Crystal record: MnRh6CdIn4 (Cmmm)

This crystal was derived from MnRh6In5 (Cmmm) by replacing 20% of the In by Cd in an ordered pattern.

Method
We optimised the atoms and lattice with plane-wave r2SCAN in VASP, keeping the symmetry. For comparison we relaxed it with PBEsol (VASP) and the machine-learned potential PET-OMat-S.

Computing times, on virtual CPUs of a shared Intel Xeon server
Method | k-points | One run
r2SCAN (VASP) | 8×8×5 | not given
PBEsol (VASP) | 8×8×5 | not given
PET-OMat-S | n/a | under 1 s on 1 CPU
PBEsol+DMFT (w2dynamics) | 8×6×8 | 12 min on 16 CPUs
One run is the wall time to compute the 12-atom cell from scratch, at fixed geometry with those k-points, plus any analysis of its bands, orbitals and charges, which differs between methods. DMFT's k-points and times are for primitive cells, which can have fewer atoms, and one run covers its bands and all the iterations of its loop.

The formation energy's elemental references include antiferromagnetic fcc Mn. The density of states is a broadened average over interpolated bands, and can be 20% or more from the value at the Fermi level itself. The spins were started parallel, and another order may lie lower.

Structure
The crystal is orthorhombic, Cmmm (No. 65), with a = 4.489 Å, b = 13.481 Å, c = 6.391 Å. Its sites are Mn 2a (0, 0, 0); Rh 4l (0, 1/2, 0.244), 8n (0, 0.1681, 0.247); Cd 2d (0, 0, 1/2); In 4i (0, 0.3367, 0), 4j (0, 0.3361, 1/2).

Properties
Formation energy (eV/atom): r2SCAN gives −0.471, PBEsol gives −0.337, PET-OMat-S gives −0.336
Spin moment per atom (μB): r2SCAN gives 0.40, PBEsol gives 0.37
Volume per atom (Å³): r2SCAN gives 16.11, PBEsol gives 15.74, PET-OMat-S gives 16.45
Bulk modulus (GPa): PET-OMat-S gives 146
Density of states within 0.4 eV of E_F (states/eV per atom): r2SCAN gives 0.29, PBEsol gives 0.37

It has no band gap in r2SCAN, and the states at the Fermi level are mainly Rh d. Dynamical mean-field theory (PBEsol+DMFT in w2dynamics; U = 6 eV and J = 0.76 eV on Mn d; U = 4.5 eV and J = 0.67 eV on Rh d) describes the paramagnet at 600 K. Such results depend on U and J. The paramagnet is a metal whose carriers scatter off the localised d electrons of Mn, so no mass enhancement is given. It has unscreened d moments of up to 4.1 μB.

Stability
At 0 K, PET-OMat-S finds no imaginary vibration in a supercell of 24 atoms. Its r2SCAN energy of mixing from MnRh6In5 and MnRh6Cd5 in the Cmmm structure is −26 meV/atom.